Relaxed structures: NdPt3

Films of NdPt3 with (111) faces were cut to different thicknesses. Each has the bulk's composition, and bare surfaces. The in-plane lattice was held at the bulk's, and all atoms relaxed.

NdPt3 (Pm-3m), spin-polarized, relaxed in PBEsol (VASP):
{"group": "Pm-3m", "cell": {"a": 4.104}, "sites": [["Nd", "1a", 0, 0, 0], ["Pt", "3c", 0, 0.5, 0.5]]}

The (111) surface of NdPt3 (Pm-3m), 4.7 Å film, spin-polarized, relaxed in PBEsol (VASP):
8
Lattice="5.8039 0 0 -2.902 5.0264 0 0 0 15.3703" pbc="T T F"
Nd 2.902 1.675 6.148
Pt 0 1.766 6.653
Pt -1.373 4.144 6.653
Pt 1.373 4.144 6.653
Pt 1.529 0.883 8.717
Pt 4.275 0.883 8.717
Pt 2.902 3.261 8.717
Nd 0 3.351 9.222
